Magnetic moments of CdV2F12 (I-42d)

The starting structure is that of MnAs2F12 (I-42d), with As replaced by V, and Mn replaced by Cd.

Method
VASP relaxed the atoms and the lattice in PBE+U, with PBE PAW potentials (F, V_pv, Cd), a 520 eV cutoff, Gaussian smearing of 0.05 eV, U = 3.25 eV on V d and 4×4×4 k-points along the computed cell's own vectors. r2SCAN was run once at that geometry, with no U, from the same starting spins. The spins are collinear and spin–orbit coupling is left out, so no moment has an orbital part. An atom's moment is the part within a sphere round it, so the atoms' moments needn't add up to the cell's.

Computing times, on virtual CPUs of a shared Intel Xeon server
Method | k-points | Work | Runs | Total CPU time
PBE+U (VASP) | 4×4×4 | 1 cell of 30 atoms, relaxed | 4 | 6.9 h
r2SCAN (VASP) | 4×4×4 | 1 cell of 30 atoms, fixed geometry | 1 | 4.9 h
A total includes any relaxation, mostly from another method's geometry, and further runs for band edges, spin states, other properties or references, whose cells and meshes can differ.

The PBE+U formation energy is against the pure elements, each relaxed by the same method but with no U on V. It includes the fitted corrections of Wang et al. (2021) that the Materials Project uses: −0.462 eV for each F and −1.700 eV for each V. In a test on known compounds, such values lay typically 0.05 eV per atom from measured enthalpies, and over 0.18 in one case of ten. It doesn't show whether the crystal is stable against other compounds.

Structure
The crystal is tetragonal (I-42d). Its 30-atom cell in extended XYZ format, in Å:
30
Lattice="-3.9996 3.9996 7.9894 3.9996 -3.9996 7.9894 3.9996 3.9996 -7.9894" pbc="T T T"
F 0.343 1.287 3.346
F 3.657 2.713 -4.644
F -1.287 3.657 7.341
F 2.713 4.342 4.644
F 1.287 -0.343 12.633
F 3.657 1.287 8.638
F 5.173 0.292 1.915
F 4.291 -1.174 6.075
F 3.708 1.174 6.075
F 1.174 -0.292 10.069
F 2.826 4.291 2.08
F 2.826 -0.292 1.915
F 3.708 2.826 -2.08
F 0.292 1.174 5.91
F 0.465 2.215 8.517
F 2.215 -0.465 7.462
F 1.784 4.464 -0.528
F 0.465 1.784 11.456
F 3.535 2.215 3.467
F 3.535 1.784 0.528
F 1.784 -0.465 4.523
F 2.215 4.464 -3.467
F 5.286 0.343 -0.649
F 0.343 2.713 0.649
V 0 0 4.494
V 0 0 11.485
V 4 0 7.49
V 4 0 0.499
Cd 4 0 3.995
Cd 0 0 7.989

Spin moments in μB, in the same order of atoms:
PBE+U: 0.00 0.00 0.00 0.00 0.00 0.00 0.00 0.00 0.00 0.00 0.00 0.00 0.00 0.00 0.00 0.00 0.00 0.00 0.00 0.00 0.00 0.00 0.00 0.00 0.00 0.00 0.00 0.00 0.00 0.00
r2SCAN: 0.00 0.00 0.00 0.00 0.00 0.00 0.00 0.00 0.00 0.00 0.00 0.00 0.00 0.00 0.00 0.00 0.00 0.00 0.00 0.00 0.00 0.00 0.00 0.00 0.00 0.00 0.00 0.00 0.00 0.00

Results
Property | Method and value
Net spin moment of the 30-atom cell | PBE+U gives 0.00 μB, r2SCAN gives 0.00 μB
Formation energy | PBE+U gives −2.773 eV/atom
Volume | PBE+U gives 17.04 Å³ per atom

In PBE+U the state given has no atom with a moment of 0.1 μB or more, and a gap at the computed k-points. Its spins started with sizes of 3 μB on V. The crystal was first relaxed from a start with parallel spins, and two other patterns of signs were then tried at that geometry. Both ended with much the same moments as the first. An order that wasn't tried may lie lower. The relaxation kept the symmetry of the atoms and their starting spins. Any distortions of under 0.02 Å were then averaged out.